Relaxed structures: Ga6P2As3Sb

In Ga6P2As3Sb, a fraction x of the Ga atoms was replaced by Al. Every composition used one cell of 12 atoms with 6 of these sites, and the atoms and the lattice relaxed.

Al2Ga4P2As3Sb (Cm), relaxed in PBEsol (VASP):
{"group": "Cm", "cell": {"a": 14.867, "b": 3.996, "c": 9.568, "beta": 105.84}, "sites": [["Al", "2a", 0.3952, 0, 0.2874], ["Al", "2a", 0.4491, 0, 0.8838], ["As", "2a", 0.013, 0.5, 0.1539], ["As", "2a", 0.3493, 0.5, 0.8132], ["As", "2a", 0.4039, 0.5, 0.4375], ["Ga", "2a", 0.058, 0, 0.6162], ["Ga", "2a", 0.1069, 0, 0.2378], ["Ga", "2a", 0.2186, 0.5, 0.9247], ["Ga", "2a", 0.2727, 0.5, 0.5511], ["P", "2a", 0.0695, 0.5, 0.758], ["P", "2a", 0.1787, 0, 0.4918], ["Sb", "2a", 0.2331, 0, 0.0967]]}

Al3Ga3P2As3Sb (Cm), relaxed in PBEsol (VASP):
{"group": "Cm", "cell": {"a": 14.882, "b": 3.999, "c": 9.568, "beta": 105.8}, "sites": [["Al", "2a", 0.2721, 0.5, 0.5511], ["Al", "2a", 0.3956, 0, 0.2874], ["Al", "2a", 0.4491, 0, 0.8842], ["As", "2a", 0.0132, 0.5, 0.1538], ["As", "2a", 0.3496, 0.5, 0.8131], ["As", "2a", 0.4036, 0.5, 0.4377], ["Ga", "2a", 0.0577, 0, 0.6161], ["Ga", "2a", 0.1069, 0, 0.2373], ["Ga", "2a", 0.2188, 0.5, 0.9246], ["P", "2a", 0.0695, 0.5, 0.7582], ["P", "2a", 0.1783, 0, 0.4917], ["Sb", "2a", 0.2335, 0, 0.0967]]}

Al5GaP2As3Sb (Cm), relaxed in PBEsol (VASP):
{"group": "Cm", "cell": {"a": 14.898, "b": 4.009, "c": 9.594, "beta": 105.84}, "sites": [["Al", "2a", 0.1053, 0, 0.2397], ["Al", "2a", 0.2198, 0.5, 0.9231], ["Al", "2a", 0.2731, 0.5, 0.5515], ["Al", "2a", 0.3946, 0, 0.2859], ["Al", "2a", 0.45, 0, 0.8843], ["As", "2a", 0.0127, 0.5, 0.1536], ["As", "2a", 0.3512, 0.5, 0.813], ["As", "2a", 0.4037, 0.5, 0.4365], ["Ga", "2a", 0.0572, 0, 0.6158], ["P", "2a", 0.0695, 0.5, 0.7576], ["P", "2a", 0.179, 0, 0.4937], ["Sb", "2a", 0.2321, 0, 0.0973]]}

Al6P2As3Sb (Cm), relaxed in r2SCAN (VASP):
{"group": "Cm", "cell": {"a": 14.92, "b": 4.014, "c": 9.598, "beta": 105.82}, "sites": [["Al", "2a", 0.0575, 0, 0.6159], ["Al", "2a", 0.1056, 0, 0.2385], ["Al", "2a", 0.2192, 0.5, 0.9231], ["Al", "2a", 0.2737, 0.5, 0.5514], ["Al", "2a", 0.3946, 0, 0.2864], ["Al", "2a", 0.4493, 0, 0.8847], ["As", "2a", 0.0126, 0.5, 0.1543], ["As", "2a", 0.3505, 0.5, 0.8131], ["As", "2a", 0.4041, 0.5, 0.4369], ["P", "2a", 0.0688, 0.5, 0.7575], ["P", "2a", 0.1794, 0, 0.4931], ["Sb", "2a", 0.2327, 0, 0.0971]]}

Al6P2As3Sb (Cm), relaxed in PBEsol (VASP):
{"group": "Cm", "cell": {"a": 14.907, "b": 4.015, "c": 9.592, "beta": 105.8}, "sites": [["Al", "2a", 0.0575, 0, 0.6161], ["Al", "2a", 0.1055, 0, 0.2397], ["Al", "2a", 0.2193, 0.5, 0.9231], ["Al", "2a", 0.2735, 0.5, 0.5512], ["Al", "2a", 0.3943, 0, 0.2858], ["Al", "2a", 0.4497, 0, 0.8845], ["As", "2a", 0.0128, 0.5, 0.1539], ["As", "2a", 0.3509, 0.5, 0.8131], ["As", "2a", 0.404, 0.5, 0.4366], ["P", "2a", 0.0689, 0.5, 0.7572], ["P", "2a", 0.1795, 0, 0.4939], ["Sb", "2a", 0.2322, 0, 0.097]]}
